Computed properties of RbKO6 (C2/m)

The starting structure is a calculated one from the Alexandria database (agm005818690).

Structure relaxed by r2SCAN in our DFT code. Relaxed separately: the hybrid HSE06 (our DFT code), PBEsol (our DFT code) and the machine-learned potential MACE-MPA-0.

Computing times, on virtual CPUs of a shared Intel Xeon server
Method | k-points | One run
r2SCAN (our DFT code) | 8×8×5 | 3 min on 1 CPU
PBEsol (our DFT code) | 8×8×5 | 1.7 min on 1 CPU
r2SCAN (our DFT code, second run) | 8×8×5 | 2.3 min on 1 CPU
HSE06 (our DFT code) | 7×7×4 | 2.8 min on 4 CPUs
MACE-MPA-0 | n/a | under 1 s on 1 CPU
One run is the wall time to compute the 8-atom cell from scratch, at fixed geometry with those k-points, plus any analysis of its bands, orbitals and charges, which differs between methods.

HSE06 tends to make a metal's bands too wide and its moments too large, so a GGA is often nearer to measurement. The density of states is a broadened average over interpolated bands, and can be 20% or more from the value at the Fermi level itself.

The crystal is monoclinic (C2/m). Its primitive cell in extended XYZ format, in Å:
8
Lattice="3.7588 -2.7428 0.0389 3.7588 2.7428 0.0389 -0.361 0 6.5814" pbc="T T T"
O 0.885 0 2.702
O 6.271 0 3.957
O 0.832 0 3.972
O 6.325 0 2.688
O 3.206 0 0.397
O 3.951 0 6.262
K 3.578 0 3.33
Rb 0 0 0

At 0 K, r2SCAN finds no imaginary vibration at the zone centre, though PBEsol finds almost no stiffness against one strain.

Property | Method and value
Formation energy (eV/atom) | r2SCAN gives −0.604, HSE06 gives −0.330, PBEsol gives −0.676, MACE-MPA-0 gives −0.867
Volume per atom (Å³) | r2SCAN gives 16.97, HSE06 gives 17.89, PBEsol gives 16.93, MACE-MPA-0 gives 18.89
Density of states at E_F (states/eV per atom) | r2SCAN gives 1.56, HSE06 gives 0.87, PBEsol gives 1.55
Highest phonon at Γ (cm⁻¹) | r2SCAN gives 1360, PBEsol gives 1338, MACE-MPA-0 gives 1259

It has no band gap in r2SCAN, and the states at the Fermi level are mainly O p. It has none in HSE06 either. Local-orbital LDA in the program CP2K disagrees on the volume per atom, giving 15.41 Å³. The hybrid HSE06 in the program VASP has no result, as it failed a test of convergence.